KLiSn4I10 (I422)

The starting structure is that of KSn2I5 (I4/mcm), with half of the K replaced by Li in one ordered arrangement.

The geometry is from r2SCAN (VASP, 520 eV cutoff) under symmetry constraints. Single-point runs followed with the hybrid HSE06@PBE (GPAW). Values from PBEsol (GPAW) and the machine-learned potential MACE-MPA-0 follow a separate relaxation.

Computing times, on virtual CPUs of a shared Intel Xeon server
Method | k-points | One run
r2SCAN (VASP) | 4×4×4 | not given
PBEsol (GPAW) | 4×4×4 | 3.9 min on 4 CPUs
LAK (VASP) | 4×4×4 | not given
HSE06@PBE (GPAW) | 2×2×2 | 3 min on 6 CPUs
MACE-MPA-0 | n/a | under 1 s on 1 CPU
One run is the wall time to compute the 16-atom cell from scratch, at fixed geometry with those k-points, plus any analysis of its bands, orbitals and charges, which differs between methods.

A machine-learned potential finds that this structure, once disturbed, distorts and gains at least 34 meV per atom. Spin-orbit coupling is left out of the properties listed below, though the crystal holds I. The formation energy's elemental references include the I2 molecule.

Tetragonal, I422 (No. 97), with a = 8.845 Å, c = 15.841 Å
Li 2b (0, 0, 1/2)
K 2a (0, 0, 0)
Sn 8j (0.179, 0.321, 1/4)
I 4e (0, 0, 0.2234), 16k (0.357, 0.182, 0.1105)

Li has 8 I at 3.54 Å; Sn has 8 I at 2.98 to 3.90 Å.

At 0 K, MACE-MPA-0 finds it unstable, with imaginary vibration at the zone centre (down to 164i cm⁻¹).

Property | r2SCAN | HSE06@PBE | PBEsol | MACE-MPA-0
Band gap (eV) | 1.69 | 2.11 | 1.26 | n/a
Formation energy (eV/atom) | −0.868 | n/a | −0.872 | −0.809
Volume per atom (Å³) | 38.72 | n/a | 34.93 | 39.90
Harmonic-mean hole mass (m_e) | 2.33 | n/a | 1.06 | n/a

In r2SCAN the valence edge is mainly I p and Sn s; the conduction edge is mainly Sn p.